Cubic TlTaF6 from first principles

The starting structure is a calculated one from the Alexandria database (agm005732224).

r2SCAN: meta-GGA DFT (our DFT code), gave the structure
HSE06: hybrid DFT (VASP), at the r2SCAN geometry
PBEsol: plane-wave DFT (VASP), relaxed for itself
SevenNet-l3i5: machine-learned potential, relaxed for itself

Computing times, on virtual CPUs of a shared AMD EPYC server
Method | k-points | One run
r2SCAN (our DFT code) | 5×5×5 | 22 s on 1 CPU
PBEsol (VASP) | 5×5×5 | not given
SCAN (GPAW) | 5×5×5 | not given
TASK (VASP) | 5×5×5 | not given
r2SCAN0 (VASP) | 3×3×3 | not given
HSE06 (VASP) | 3×3×3 | not given
HSE06+BSE (VASP) | 3×3×3 | not given
SevenNet-l3i5 | n/a | under 1 s on 1 CPU
One run is the wall time to compute the 8-atom cell from scratch, at fixed geometry with those k-points, plus any analysis of its bands, orbitals and charges, which differs between methods. The time of a method with +BSE in its name includes its semilocal bands and screening, but not the run whose gap it borrows.

Spin-orbit coupling is left out of the properties listed below, though the crystal holds Tl.

Cubic, Fm-3m (No. 225), with a = 9.430 Å
F 24e (0, 0, 0.298)
Ta 4b (0, 0, 1/2)
Tl 4a (0, 0, 0)

Ta has 6 F at 1.91 Å; Tl has 6 F at 2.81 Å.

Property | Method and value
Band gap (eV) | r2SCAN gives 5.53, HSE06 gives 6.24, PBEsol gives 4.92
Formation energy (eV/atom) | r2SCAN gives −3.176, PBEsol gives −2.949, SevenNet-l3i5 gives −3.032
Volume per atom (Å³) | r2SCAN gives 26.20, PBEsol gives 25.68, SevenNet-l3i5 gives 26.30
Mean static permittivity | r2SCAN gives 5.6, PBEsol gives 5.7
Bulk modulus (GPa) | PBEsol gives 16
Harmonic-mean electron mass (m_e) | r2SCAN gives 3.605, PBEsol gives 3.384

In r2SCAN the gap is direct; the valence edge is mainly Tl s and F p; the conduction edge is mainly Ta d. In our DFT code, PBEsol gives a harmonic-mean electron mass of 2.989 m_e (while in VASP it gives 3.384 m_e). Local-orbital LDA in the program SIESTA disagrees on the harmonic-mean electron mass, giving 2.117 m_e. TASK in the program GPAW has no result, as it didn't converge within the allowed steps. Excitons were added by the Bethe-Salpeter equation (HSE06+BSE, in VASP), on PBEsol bands moved rigidly to the gap of HSE06. In tests, such excitons' binding energies lay up to 35% above those of published calculations. The ions are held still. In a polar crystal their screening weakens the real binding, at times severalfold if it is well under 1 eV. The equation's k-mesh and limited bands can put its refractive index 5% off, or 10% near the absorption edge. HSE06's gap is often 1 to 3 eV too narrow in a wide-gap crystal, and about 1 eV in a thin film, which puts the excitons too low by as much, and an index up to 15% too high. In HSE06+BSE, the lowest direct exciton's binding energy is 2.92 eV, the lowest bright exciton's energy is 4.57 eV and the mean refractive index at 589 nm is 1.61. The binding energy counts from the smallest direct gap, and that exciton is dark or weak.

A sample of this composition has been made, with a cell that fits R-3 (quoted by Mazej et al., 2007).

At 0 K, r2SCAN finds a vibration that is very soft or unstable, though PBEsol in our DFT code finds no imaginary vibration at the zone centre.